PtZn2Al (P63/mmc)

The starting structure is a calculated one from the Alexandria database (agm002367489).

Method
r2SCAN: meta-GGA DFT (our DFT code), gave the structure
HSE06: hybrid DFT (our DFT code), relaxed for itself
PBEsol: plane-wave DFT (our DFT code), relaxed for itself

Computing times, on virtual CPUs of a shared AMD EPYC server
Method | k-points | One run
r2SCAN (our DFT code) | 10×10×5 | 30 s on 1 CPU
PBEsol (our DFT code) | 10×10×5 | 17 s on 1 CPU
r2SCAN+SOC (our DFT code) | 10×10×5 | 65 s on 1 CPU
HSE06 (our DFT code) | 8×8×4 | 39 s on 4 CPUs
One run is the wall time to compute the 8-atom cell from scratch, at fixed geometry with those k-points, plus any analysis of its bands, orbitals and charges, which differs between methods.

The resistivity is only the part that phonons cause in a perfect, ordered crystal, by the Boltzmann equation with harmonic phonons and no thermal expansion. In tests, half of 74 compounds measured 1.1 to 2 times r2SCAN's value, or 1.2 to 2.1 times PBEsol's, in part from their defects. A quarter measured more, carbides often several times as much, and a few about a third less than was computed. Spin-orbit coupling is left out, and can matter with Pt: in tests with Ta, W, Re, Ir and Pt, leaving it out put the resistivity 4 to 36% low. The mean over directions is the inverse of the mean conductivity, and is near a polycrystal's value. HSE06 tends to make a metal's bands too wide and its moments too large, so a GGA is often nearer to measurement.

Structure
The crystal is hexagonal (P63/mmc). Its primitive cell in POSCAR format:
PtZn2Al
1.0
4.2174 0 0
-2.1087 3.6524 0
0 0 8.0213
Al Zn Pt
2 4 2
Direct
0 0 0.25
0 0 0.75
0.3333 0.6667 0.5761
0.6667 0.3333 0.4239
0.6667 0.3333 0.0761
0.3333 0.6667 0.9239
0.3333 0.6667 0.25
0.6667 0.3333 0.75

Properties
Method | Formation energy (eV/atom) | Volume per atom (Å³) | Resistivity from phonons at 300 K (mean over directions), in μΩ cm | Bulk modulus (GPa)
r2SCAN | −0.578 | 15.44 | 9.2 | n/a
HSE06 | −0.652 | 15.65 | n/a | n/a
PBEsol | −0.519 | 15.28 | 9.4 | 137

It has no band gap in r2SCAN. It has none in HSE06 either. BLYP in the program VASP disagrees on the volume per atom, giving 16.90 Å³.

Stability
At 0 K, r2SCAN finds no imaginary vibration in a supercell of 256 atoms.